Relaxed structures: Al4P3As

One point defect at a time was put into strained Al4P3As: Al vacancy (next to 4 P); P vacancy (site 2 of 2); P-on-As antisite. The perfect cell has 32 atoms. Its lattice was held, and the atoms relaxed.

A neutral Al vacancy (next to 4 P) in Al4P3As (Amm2), under -1.2% of biaxial strain in the (001) plane, 32-atom cell, spin-polarized, relaxed in LDA (VASP):
{"group": "Cmm2", "cell": {"a": 7.675, "b": 15.35, "c": 11.116}, "sites": [["Al", "2a", 0, 0, 0.4944], ["Al", "2b", 0, 0.5, 0.0025], ["Al", "2b", 0, 0.5, 0.4937], ["Al", "4e", 0, 0.2441, 0.9923], ["Al", "4e", 0, 0.2502, 0.5012], ["Al", "8f", 0.2452, 0.127, 0.7559], ["Al", "8f", 0.2499, 0.3805, 0.2491], ["As", "4c", 0.25, 0.25, 0.1259], ["As", "4d", 0.2491, 0.5, 0.6255], ["P", "4c", 0.25, 0.25, 0.6264], ["P", "4d", 0.2414, 0, 0.1189], ["P", "4e", 0, 0.1145, 0.8802], ["P", "4e", 0, 0.1257, 0.3743], ["P", "4e", 0, 0.3739, 0.8752], ["P", "4e", 0, 0.3742, 0.3746]]}

A neutral P vacancy (site 2 of 2) in Al4P3As (Amm2), under -1.2% of biaxial strain in the (001) plane, 32-atom cell, spin-polarized, relaxed in LDA (VASP):
{"group": "Cmm2", "cell": {"a": 7.675, "b": 15.35, "c": 11.116}, "sites": [["Al", "4c", 0.25, 0.25, 0.0019], ["Al", "4c", 0.25, 0.25, 0.4955], ["Al", "4d", 0.2418, 0, 0.9962], ["Al", "4d", 0.2453, 0, 0.4958], ["Al", "4e", 0, 0.1285, 0.7524], ["Al", "4e", 0, 0.1288, 0.2524], ["Al", "4e", 0, 0.372, 0.7512], ["Al", "4e", 0, 0.4055, 0.2493], ["As", "2a", 0, 0, 0.6294], ["As", "2b", 0, 0.5, 0.6244], ["As", "4e", 0, 0.2645, 0.132], ["P", "2a", 0, 0, 0.1286], ["P", "4e", 0, 0.2497, 0.6219], ["P", "8f", 0.2486, 0.3764, 0.3724], ["P", "8f", 0.2499, 0.1264, 0.8765]]}

A neutral P-on-As antisite in Al4P3As (Amm2), under -1.2% of biaxial strain in the (001) plane, 32-atom cell, relaxed in LDA (VASP):
{"group": "Cmm2", "cell": {"a": 7.675, "b": 15.35, "c": 11.116}, "sites": [["Al", "4c", 0.25, 0.25, 0.5005], ["Al", "4c", 0.25, 0.25, 0.9943], ["Al", "4d", 0.2446, 0.5, 0.4986], ["Al", "4d", 0.2499, 0, 0.0004], ["Al", "4e", 0, 0.1219, 0.2535], ["Al", "4e", 0, 0.1277, 0.7523], ["Al", "4e", 0, 0.3757, 0.7487], ["Al", "4e", 0, 0.3771, 0.2518], ["As", "2a", 0, 0, 0.6251], ["As", "4e", 0, 0.2491, 0.1252], ["P", "2a", 0, 0, 0.125], ["P", "2b", 0, 0.5, 0.1248], ["P", "2b", 0, 0.5, 0.625], ["P", "4e", 0, 0.2509, 0.6249], ["P", "8f", 0.2487, 0.3758, 0.8739], ["P", "8f", 0.2489, 0.3752, 0.3761]]}
